Relaxed structures: TiInO3

In TiInO3, every In atom was replaced by Al, Sc or Ga. Each began in the structure of TiInO3, and the atoms and the lattice relaxed within its symmetry.

TiInO3 (R3c), unstable to distortion according to a learned potential, relaxed in PBEsol (Quantum ESPRESSO):
{"group": "R3c", "cell": {"a": 5.449, "c": 13.179}, "sites": [["In", "6a", 0, 0, 0.3811], ["O", "18b", 0.0096, 0.4087, 0.9077], ["Ti", "6a", 0, 0, 0.1459]]}

TiScO3 (R3c), spin-polarized, relaxed in PBEsol (Quantum ESPRESSO):
{"group": "R3c", "cell": {"a": 5.194, "c": 13.919}, "sites": [["O", "18b", 0.0447, 0.3543, 0.4185], ["Sc", "6a", 0, 0, 0.1441], ["Ti", "6a", 0, 0, 0.3504]]}

TiGaO3 (R3c), held on the lattice of TiInO3, spin-polarized, relaxed in PBEsol (Quantum ESPRESSO):
{"group": "R3c", "cell": {"a": 5.449, "c": 13.18}, "sites": [["Ga", "6a", 0, 0, 0.3698], ["O", "18b", 0.0089, 0.3169, 0.2428], ["Ti", "6a", 0, 0, 0.1519]]}
